Relaxed structures: CaGeO3

In CaGeO3, one Ge atom in 8 was replaced by Cr, Ni or Se. All runs used one cell of 40 atoms, in which the atoms and the lattice relaxed.

Cr substituting for Ge in CaGeO3 (Pnma), 1 in 8, spin-polarized, relaxed in HSE06:
{"group": "P-1", "cell": {"a": 7.455, "b": 7.456, "c": 9.105, "alpha": 113.96, "beta": 114.02, "gamma": 90.36}, "sites": [["Ca", "2i", 0.1039, 0.6387, 0.7499], ["Ca", "2i", 0.1106, 0.1442, 0.7501], ["Ca", "2i", 0.3875, 0.3529, 0.2492], ["Ca", "2i", 0.3952, 0.861, 0.249], ["Cr", "1a", 0, 0, 0], ["Ge", "1c", 0, 0.5, 0], ["Ge", "1d", 0.5, 0, 0], ["Ge", "1e", 0.5, 0.5, 0], ["Ge", "2i", 0.2501, 0.7502, 0.4999], ["Ge", "2i", 0.2509, 0.2508, 0.5012], ["O", "2i", 0.0179, 0.3026, 0.5345], ["O", "2i", 0.0515, 0.2698, 0.035], ["O", "2i", 0.0874, 0.0991, 0.2506], ["O", "2i", 0.1523, 0.6658, 0.2505], ["O", "2i", 0.2319, 0.0173, 0.535], ["O", "2i", 0.2332, 0.518, 0.9649], ["O", "2i", 0.2676, 0.483, 0.4647], ["O", "2i", 0.268, 0.9809, 0.0328], ["O", "2i", 0.3474, 0.8353, 0.7496], ["O", "2i", 0.4156, 0.4027, 0.7499], ["O", "2i", 0.4466, 0.2327, 0.9652], ["O", "2i", 0.4817, 0.1967, 0.4644]]}

Cr substituting for Ge in CaGeO3 (Pnma), 1 in 8, spin-polarized, relaxed in PBEsol:
{"group": "P-1", "cell": {"a": 7.47, "b": 7.471, "c": 9.115, "alpha": 113.9, "beta": 113.97, "gamma": 90.57}, "sites": [["Ca", "2i", 0.0993, 0.6416, 0.7502], ["Ca", "2i", 0.1079, 0.1474, 0.7502], ["Ca", "2i", 0.3889, 0.3478, 0.2486], ["Ca", "2i", 0.3988, 0.8588, 0.2486], ["Cr", "1a", 0, 0, 0], ["Ge", "1c", 0, 0.5, 0], ["Ge", "1d", 0.5, 0, 0], ["Ge", "1e", 0.5, 0.5, 0], ["Ge", "2i", 0.25, 0.7501, 0.4999], ["Ge", "2i", 0.251, 0.251, 0.5014], ["O", "2i", 0.02, 0.3082, 0.5384], ["O", "2i", 0.0559, 0.2711, 0.0383], ["O", "2i", 0.0836, 0.0973, 0.2507], ["O", "2i", 0.1542, 0.6707, 0.2503], ["O", "2i", 0.2302, 0.019, 0.5388], ["O", "2i", 0.2314, 0.5196, 0.9611], ["O", "2i", 0.269, 0.9786, 0.0355], ["O", "2i", 0.2693, 0.4813, 0.4608], ["O", "2i", 0.3452, 0.8307, 0.7497], ["O", "2i", 0.4212, 0.4049, 0.75], ["O", "2i", 0.441, 0.2308, 0.9618], ["O", "2i", 0.4798, 0.1912, 0.4606]]}

Cr substituting for Ge in CaGeO3 (Pnma), 1 in 8, spin-polarized, relaxed in r2SCAN:
{"group": "P-1", "cell": {"a": 7.464, "b": 7.465, "c": 9.119, "alpha": 113.98, "beta": 114.03, "gamma": 90.33}, "sites": [["Ca", "2i", 0.1031, 0.6393, 0.7499], ["Ca", "2i", 0.1103, 0.1446, 0.7501], ["Ca", "2i", 0.388, 0.3524, 0.2494], ["Ca", "2i", 0.3957, 0.8607, 0.2491], ["Cr", "1a", 0, 0, 0], ["Ge", "1c", 0, 0.5, 0], ["Ge", "1d", 0.5, 0, 0], ["Ge", "1e", 0.5, 0.5, 0], ["Ge", "2i", 0.25, 0.7502, 0.4999], ["Ge", "2i", 0.251, 0.2509, 0.5015], ["O", "2i", 0.0183, 0.3035, 0.5354], ["O", "2i", 0.0527, 0.2709, 0.0357], ["O", "2i", 0.0876, 0.0989, 0.2517], ["O", "2i", 0.1529, 0.6664, 0.2505], ["O", "2i", 0.232, 0.0176, 0.5359], ["O", "2i", 0.233, 0.5187, 0.9644], ["O", "2i", 0.2679, 0.4829, 0.4643], ["O", "2i", 0.269, 0.9805, 0.0334], ["O", "2i", 0.3465, 0.8351, 0.7496], ["O", "2i", 0.4161, 0.4033, 0.75], ["O", "2i", 0.4456, 0.2327, 0.965], ["O", "2i", 0.4816, 0.1961, 0.464]]}

Cr substituting for Ge in CaGeO3 (Pnma), 1 in 8, spin-polarized, relaxed in r2SCAN+rVV10:
{"group": "P-1", "cell": {"a": 7.445, "b": 7.447, "c": 9.097, "alpha": 113.98, "beta": 114.04, "gamma": 90.3}, "sites": [["Ca", "2i", 0.1033, 0.6392, 0.7499], ["Ca", "2i", 0.1103, 0.1444, 0.7502], ["Ca", "2i", 0.3879, 0.3525, 0.2493], ["Ca", "2i", 0.3955, 0.8608, 0.2491], ["Cr", "1a", 0, 0, 0], ["Ge", "1c", 0, 0.5, 0], ["Ge", "1d", 0.5, 0, 0], ["Ge", "1e", 0.5, 0.5, 0], ["Ge", "2i", 0.25, 0.7502, 0.4999], ["Ge", "2i", 0.251, 0.251, 0.5015], ["O", "2i", 0.0183, 0.3036, 0.5354], ["O", "2i", 0.0528, 0.2709, 0.0357], ["O", "2i", 0.0878, 0.0986, 0.2517], ["O", "2i", 0.1532, 0.6661, 0.2505], ["O", "2i", 0.2319, 0.0177, 0.5359], ["O", "2i", 0.233, 0.5188, 0.9644], ["O", "2i", 0.2681, 0.4829, 0.4644], ["O", "2i", 0.2689, 0.9802, 0.0333], ["O", "2i", 0.3463, 0.8353, 0.7496], ["O", "2i", 0.4159, 0.4036, 0.75], ["O", "2i", 0.4455, 0.2326, 0.965], ["O", "2i", 0.4816, 0.1959, 0.464]]}

Ni substituting for Ge in CaGeO3 (Pnma), 1 in 8, relaxed in HSE06:
{"group": "P-1", "cell": {"a": 7.438, "b": 7.438, "c": 9.095, "alpha": 114.1, "beta": 113.93, "gamma": 90.25}, "sites": [["Ca", "2i", 0.1016, 0.1379, 0.7514], ["Ca", "2i", 0.1098, 0.6519, 0.7536], ["Ca", "2i", 0.3879, 0.8584, 0.2499], ["Ca", "2i", 0.3922, 0.3598, 0.2481], ["Ge", "1c", 0, 0.5, 0], ["Ge", "1d", 0.5, 0, 0], ["Ge", "1e", 0.5, 0.5, 0], ["Ge", "2i", 0.2494, 0.7491, 0.4998], ["Ge", "2i", 0.2501, 0.25, 0.502], ["Ni", "1a", 0, 0, 0], ["O", "2i", 0.0175, 0.8035, 0.5343], ["O", "2i", 0.0566, 0.7708, 0.0369], ["O", "2i", 0.086, 0.597, 0.2495], ["O", "2i", 0.1534, 0.1656, 0.2485], ["O", "2i", 0.2302, 0.0194, 0.9634], ["O", "2i", 0.2305, 0.5159, 0.5342], ["O", "2i", 0.2663, 0.484, 0.0349], ["O", "2i", 0.2686, 0.9828, 0.4657], ["O", "2i", 0.3483, 0.3342, 0.7509], ["O", "2i", 0.4127, 0.902, 0.7508], ["O", "2i", 0.4485, 0.7324, 0.9648], ["O", "2i", 0.4831, 0.6976, 0.4669]]}

Ni substituting for Ge in CaGeO3 (Pnma), 1 in 8, relaxed in PBEsol:
{"group": "P-1", "cell": {"a": 7.457, "b": 7.459, "c": 9.107, "alpha": 114.09, "beta": 113.84, "gamma": 90.41}, "sites": [["Ca", "2i", 0.0972, 0.14, 0.7514], ["Ca", "2i", 0.1078, 0.6565, 0.7543], ["Ca", "2i", 0.3908, 0.8547, 0.2503], ["Ca", "2i", 0.3963, 0.3576, 0.2481], ["Ge", "1c", 0, 0.5, 0], ["Ge", "1d", 0.5, 0, 0], ["Ge", "1e", 0.5, 0.5, 0], ["Ge", "2i", 0.249, 0.749, 0.4996], ["Ge", "2i", 0.2498, 0.2496, 0.5015], ["Ni", "1a", 0, 0, 0], ["O", "2i", 0.0196, 0.8088, 0.5378], ["O", "2i", 0.0626, 0.772, 0.0408], ["O", "2i", 0.0811, 0.595, 0.2497], ["O", "2i", 0.1561, 0.1713, 0.2495], ["O", "2i", 0.2288, 0.5174, 0.5377], ["O", "2i", 0.2295, 0.0211, 0.9596], ["O", "2i", 0.2683, 0.4832, 0.039], ["O", "2i", 0.2705, 0.9811, 0.4624], ["O", "2i", 0.3459, 0.3291, 0.7507], ["O", "2i", 0.4168, 0.9037, 0.7505], ["O", "2i", 0.4439, 0.7301, 0.9612], ["O", "2i", 0.481, 0.6924, 0.4633]]}

Ni substituting for Ge in CaGeO3 (Pnma), 1 in 8, relaxed in r2SCAN:
{"group": "P-1", "cell": {"a": 7.448, "b": 7.448, "c": 9.109, "alpha": 114.13, "beta": 113.93, "gamma": 90.21}, "sites": [["Ca", "2i", 0.1009, 0.1383, 0.7511], ["Ca", "2i", 0.1095, 0.6527, 0.7538], ["Ca", "2i", 0.3886, 0.8582, 0.2502], ["Ca", "2i", 0.3929, 0.3596, 0.248], ["Ge", "1c", 0, 0.5, 0], ["Ge", "1d", 0.5, 0, 0], ["Ge", "1e", 0.5, 0.5, 0], ["Ge", "2i", 0.2493, 0.7491, 0.4998], ["Ge", "2i", 0.2501, 0.25, 0.502], ["Ni", "1a", 0, 0, 0], ["O", "2i", 0.0178, 0.8042, 0.5346], ["O", "2i", 0.0579, 0.7698, 0.0378], ["O", "2i", 0.0859, 0.5962, 0.2498], ["O", "2i", 0.1553, 0.1669, 0.25], ["O", "2i", 0.2305, 0.5164, 0.535], ["O", "2i", 0.2312, 0.0198, 0.9624], ["O", "2i", 0.2667, 0.4836, 0.0353], ["O", "2i", 0.2689, 0.9825, 0.4655], ["O", "2i", 0.3476, 0.3339, 0.7508], ["O", "2i", 0.4129, 0.9023, 0.7505], ["O", "2i", 0.4478, 0.732, 0.9644], ["O", "2i", 0.4827, 0.6969, 0.4661]]}

Ni substituting for Ge in CaGeO3 (Pnma), 1 in 8, relaxed in r2SCAN+rVV10:
{"group": "P-1", "cell": {"a": 7.428, "b": 7.428, "c": 9.087, "alpha": 65.9, "beta": 65.88, "gamma": 89.82}, "sites": [["Ca", "2i", 0.1014, 0.1096, 0.2463], ["Ca", "2i", 0.1117, 0.6072, 0.2481], ["Ca", "2i", 0.3872, 0.8989, 0.7511], ["Ca", "2i", 0.3918, 0.3885, 0.7498], ["Ge", "1c", 0, 0.5, 0], ["Ge", "1d", 0.5, 0, 0], ["Ge", "1e", 0.5, 0.5, 0], ["Ge", "2i", 0.2493, 0.7507, 0.4998], ["Ge", "2i", 0.252, 0.2501, 0.4981], ["Ni", "1a", 0, 0, 0], ["O", "2i", 0.0186, 0.2302, 0.4651], ["O", "2i", 0.0573, 0.7689, 0.9626], ["O", "2i", 0.0835, 0.1554, 0.7502], ["O", "2i", 0.152, 0.5874, 0.7506], ["O", "2i", 0.2305, 0.5172, 0.4663], ["O", "2i", 0.2324, 0.4477, 0.0356], ["O", "2i", 0.2678, 0.0579, 0.9624], ["O", "2i", 0.2698, 0.9823, 0.5345], ["O", "2i", 0.3463, 0.9138, 0.2497], ["O", "2i", 0.4167, 0.3473, 0.2493], ["O", "2i", 0.4483, 0.7333, 0.0353], ["O", "2i", 0.483, 0.2691, 0.5345]]}

Se substituting for Ge in CaGeO3 (Pnma), 1 in 8, relaxed in HSE06:
{"group": "P-1", "cell": {"a": 7.504, "b": 7.505, "c": 9.164, "alpha": 113.93, "beta": 113.98, "gamma": 90.45}, "sites": [["Ca", "2i", 0.1035, 0.6366, 0.7469], ["Ca", "2i", 0.1115, 0.1488, 0.7487], ["Ca", "2i", 0.3944, 0.3558, 0.2541], ["Ca", "2i", 0.4003, 0.8603, 0.2524], ["Ge", "1c", 0, 0.5, 0], ["Ge", "1d", 0.5, 0, 0], ["Ge", "1e", 0.5, 0.5, 0], ["Ge", "2i", 0.2498, 0.7508, 0.4997], ["Ge", "2i", 0.2514, 0.252, 0.5039], ["O", "2i", 0.0189, 0.3038, 0.5386], ["O", "2i", 0.0598, 0.2789, 0.0395], ["O", "2i", 0.0856, 0.1011, 0.2592], ["O", "2i", 0.1524, 0.6701, 0.2512], ["O", "2i", 0.2346, 0.523, 0.9654], ["O", "2i", 0.2353, 0.0185, 0.5387], ["O", "2i", 0.2674, 0.4836, 0.4654], ["O", "2i", 0.277, 0.9799, 0.0381], ["O", "2i", 0.3453, 0.8337, 0.7486], ["O", "2i", 0.4151, 0.4022, 0.7497], ["O", "2i", 0.4429, 0.2342, 0.9663], ["O", "2i", 0.4818, 0.1982, 0.4651], ["Se", "1a", 0, 0, 0]]}

Se substituting for Ge in CaGeO3 (Pnma), 1 in 8, relaxed in PBEsol:
{"group": "P-1", "cell": {"a": 7.521, "b": 7.523, "c": 9.174, "alpha": 113.87, "beta": 113.92, "gamma": 90.65}, "sites": [["Ca", "2i", 0.0993, 0.6389, 0.747], ["Ca", "2i", 0.1096, 0.1526, 0.749], ["Ca", "2i", 0.3965, 0.3515, 0.254], ["Ca", "2i", 0.4037, 0.8582, 0.2522], ["Ge", "1c", 0, 0.5, 0], ["Ge", "1d", 0.5, 0, 0], ["Ge", "1e", 0.5, 0.5, 0], ["Ge", "2i", 0.2498, 0.7508, 0.4996], ["Ge", "2i", 0.2515, 0.2521, 0.5039], ["O", "2i", 0.0209, 0.309, 0.5421], ["O", "2i", 0.0647, 0.2812, 0.0436], ["O", "2i", 0.0807, 0.0991, 0.2593], ["O", "2i", 0.1542, 0.6748, 0.251], ["O", "2i", 0.2329, 0.5242, 0.9618], ["O", "2i", 0.2336, 0.0201, 0.5423], ["O", "2i", 0.2692, 0.482, 0.4619], ["O", "2i", 0.2787, 0.9788, 0.0418], ["O", "2i", 0.3433, 0.8291, 0.7487], ["O", "2i", 0.4201, 0.4042, 0.7499], ["O", "2i", 0.4383, 0.2322, 0.963], ["O", "2i", 0.4797, 0.1928, 0.4615], ["Se", "1a", 0, 0, 0]]}

Se substituting for Ge in CaGeO3 (Pnma), 1 in 8, relaxed in r2SCAN:
{"group": "P-1", "cell": {"a": 7.514, "b": 7.515, "c": 9.176, "alpha": 113.95, "beta": 113.96, "gamma": 90.43}, "sites": [["Ca", "2i", 0.1027, 0.6372, 0.7471], ["Ca", "2i", 0.1115, 0.1494, 0.749], ["Ca", "2i", 0.3951, 0.3551, 0.2543], ["Ca", "2i", 0.4007, 0.8601, 0.2527], ["Ge", "1c", 0, 0.5, 0], ["Ge", "1d", 0.5, 0, 0], ["Ge", "1e", 0.5, 0.5, 0], ["Ge", "2i", 0.2496, 0.7508, 0.4996], ["Ge", "2i", 0.2516, 0.2523, 0.5043], ["O", "2i", 0.0194, 0.3046, 0.5393], ["O", "2i", 0.0618, 0.2804, 0.0409], ["O", "2i", 0.0851, 0.1004, 0.2601], ["O", "2i", 0.1527, 0.6706, 0.2512], ["O", "2i", 0.2345, 0.5238, 0.9651], ["O", "2i", 0.2353, 0.0188, 0.5394], ["O", "2i", 0.2675, 0.4834, 0.465], ["O", "2i", 0.2783, 0.9794, 0.0393], ["O", "2i", 0.3443, 0.8335, 0.7485], ["O", "2i", 0.4154, 0.4028, 0.7499], ["O", "2i", 0.4421, 0.2341, 0.9662], ["O", "2i", 0.4816, 0.1978, 0.4648], ["Se", "1a", 0, 0, 0]]}

Se substituting for Ge in CaGeO3 (Pnma), 1 in 8, relaxed in r2SCAN+rVV10:
{"group": "P-1", "cell": {"a": 7.494, "b": 7.495, "c": 9.154, "alpha": 113.97, "beta": 113.96, "gamma": 90.4}, "sites": [["Ca", "2i", 0.1028, 0.6373, 0.7472], ["Ca", "2i", 0.1115, 0.1493, 0.749], ["Ca", "2i", 0.395, 0.3552, 0.2543], ["Ca", "2i", 0.4005, 0.8601, 0.2528], ["Ge", "1c", 0, 0.5, 0], ["Ge", "1d", 0.5, 0, 0], ["Ge", "1e", 0.5, 0.5, 0], ["Ge", "2i", 0.2496, 0.7508, 0.4996], ["Ge", "2i", 0.2516, 0.2523, 0.5043], ["O", "2i", 0.0193, 0.3048, 0.5394], ["O", "2i", 0.0622, 0.2803, 0.0409], ["O", "2i", 0.0853, 0.1001, 0.2601], ["O", "2i", 0.1529, 0.6704, 0.2511], ["O", "2i", 0.2344, 0.5241, 0.9651], ["O", "2i", 0.2351, 0.0188, 0.5394], ["O", "2i", 0.2676, 0.4833, 0.4649], ["O", "2i", 0.2783, 0.9792, 0.0395], ["O", "2i", 0.344, 0.8338, 0.7486], ["O", "2i", 0.4153, 0.4031, 0.75], ["O", "2i", 0.4418, 0.2341, 0.9662], ["O", "2i", 0.4816, 0.1976, 0.4648], ["Se", "1a", 0, 0, 0]]}
